Orthorhombic Nb6Mo2WPt3 from first principles

Nb6Mo2WPt3 was modelled from Hf2MoPt (Fm-3m) by replacing Hf by Nb, then replacing 33.3% of the Mo by W in an ordered pattern.

Method
We optimised the atoms and lattice with plane-wave PBEsol in our DFT code, keeping the symmetry. For comparison we relaxed it with the hybrid HSE06 (our DFT code), the machine-learned potential PET-OMat-S and r2SCAN (our DFT code).

Computing times, on virtual CPUs of a shared AMD EPYC server
Method | k-points | One run
PBEsol (our DFT code) | 7×7×7 | 83 s on 1 CPU
r2SCAN (our DFT code) | 7×7×7 | 62 s on 1 CPU
HSE06 (our DFT code) | 7×7×7 | 41 s on 16 CPUs
PET-OMat-S | n/a | under 1 s on 1 CPU
One run is the wall time to compute the 12-atom cell from scratch, at fixed geometry with those k-points, plus any analysis of its bands, orbitals and charges, which differs between methods.

A machine-learned potential finds that this structure, once disturbed, distorts and gains at least 9 meV per atom. HSE06 tends to make a metal's bands too wide and its moments too large, so a GGA is often nearer to measurement. The density of states is a broadened average over interpolated bands, and can be 20% or more from the value at the Fermi level itself.

Structure
data_Nb6Mo2WPt3
_symmetry_space_group_name_H-M 'Immm'
_symmetry_Int_Tables_number 71
_cell_length_a 4.519
_cell_length_b 6.399
_cell_length_c 13.618
_cell_angle_alpha 90
_cell_angle_beta 90
_cell_angle_gamma 90
loop_
_atom_site_label
_atom_site_fract_x
_atom_site_fract_y
_atom_site_fract_z
W1 0 0 0
Mo1 0 0 0.334
Nb1 0 0.2468 0.1639
Nb2 0.5 0.2443 0
Pt1 0.5 0 0.1757
Pt2 0 0.5 0

Properties
Method | Formation energy (eV/atom) | Volume per atom (Å³) | Bulk modulus (GPa) | Density of states within 0.4 eV of E_F (states/eV per atom)
PBEsol | −0.199 | 16.41 | n/a | 1.02
HSE06 | −0.247 | 16.58 | n/a | 0.75
PET-OMat-S | −0.178 | 17.04 | 208 | n/a
r2SCAN | −0.223 | 16.75 | n/a | 0.98

It has no band gap in PBEsol. It has none in HSE06 either.

Stability
At 0 K, PBEsol finds a vibration that is very soft or unstable, though PBEsol in the program VASP finds no imaginary vibration at the zone centre.